Relaxed structures: PbSiCTe

In PbSiCTe at 2 GPa, every Te atom was replaced by S or Se. Each began in the structure of PbSiCTe, and the atoms and the lattice relaxed at 2 GPa within its symmetry.

PbSiCTe (R3m), at 2 GPa, relaxed in r2SCAN (our DFT code):
{"group": "R3m", "cell": {"a": 3.781, "c": 24.628}, "sites": [["C", "3a", 0, 0, 0.4768], ["Pb", "3a", 0, 0, 0.8518], ["Si", "3a", 0, 0, 0.4066], ["Te", "3a", 0, 0, 0.0147]]}

PbSiCTe (R3m), at 2 GPa, relaxed in PBE (our DFT code):
{"group": "R3m", "cell": {"a": 3.813, "c": 24.558}, "sites": [["C", "3a", 0, 0, 0.4774], ["Pb", "3a", 0, 0, 0.8521], ["Si", "3a", 0, 0, 0.4065], ["Te", "3a", 0, 0, 0.014]]}

PbSiCTe (R3m), at 2 GPa, relaxed in RPBE (GPAW):
{"group": "R3m", "cell": {"a": 3.851, "c": 24.993}, "sites": [["C", "3a", 0, 0, 0.523], ["Pb", "3a", 0, 0, 0.1492], ["Si", "3a", 0, 0, 0.5932], ["Te", "3a", 0, 0, 0.9846]]}

PbSiCS (R3m), at 2 GPa, relaxed in r2SCAN (our DFT code):
{"group": "R3m", "cell": {"a": 3.531, "c": 23.541}, "sites": [["C", "3a", 0, 0, 0.4736], ["Pb", "3a", 0, 0, 0.855], ["S", "3a", 0, 0, 0.0202], ["Si", "3a", 0, 0, 0.4013]]}

PbSiCS (R3m), at 2 GPa, relaxed in PBE (our DFT code):
{"group": "R3m", "cell": {"a": 3.569, "c": 23.549}, "sites": [["C", "3a", 0, 0, 0.526], ["Pb", "3a", 0, 0, 0.1451], ["S", "3a", 0, 0, 0.98], ["Si", "3a", 0, 0, 0.5989]]}

PbSiCS (R3m), at 2 GPa, relaxed in RPBE (GPAW):
{"group": "R3m", "cell": {"a": 3.603, "c": 24.037}, "sites": [["C", "3a", 0, 0, 0.5263], ["Pb", "3a", 0, 0, 0.1467], ["S", "3a", 0, 0, 0.9786], ["Si", "3a", 0, 0, 0.5984]]}

PbSiCSe (R3m), at 2 GPa, relaxed in r2SCAN (our DFT code):
{"group": "R3m", "cell": {"a": 3.621, "c": 23.97}, "sites": [["C", "3a", 0, 0, 0.4749], ["Pb", "3a", 0, 0, 0.8539], ["Se", "3a", 0, 0, 0.0176], ["Si", "3a", 0, 0, 0.4036]]}

PbSiCSe (R3m), at 2 GPa, relaxed in PBE (our DFT code):
{"group": "R3m", "cell": {"a": 3.659, "c": 23.952}, "sites": [["C", "3a", 0, 0, 0.4755], ["Pb", "3a", 0, 0, 0.854], ["Se", "3a", 0, 0, 0.0171], ["Si", "3a", 0, 0, 0.4034]]}

PbSiCSe (R3m), at 2 GPa, relaxed in RPBE (GPAW):
{"group": "R3m", "cell": {"a": 3.696, "c": 24.427}, "sites": [["C", "3a", 0, 0, 0.4751], ["Pb", "3a", 0, 0, 0.8525], ["Se", "3a", 0, 0, 0.0185], ["Si", "3a", 0, 0, 0.4039]]}
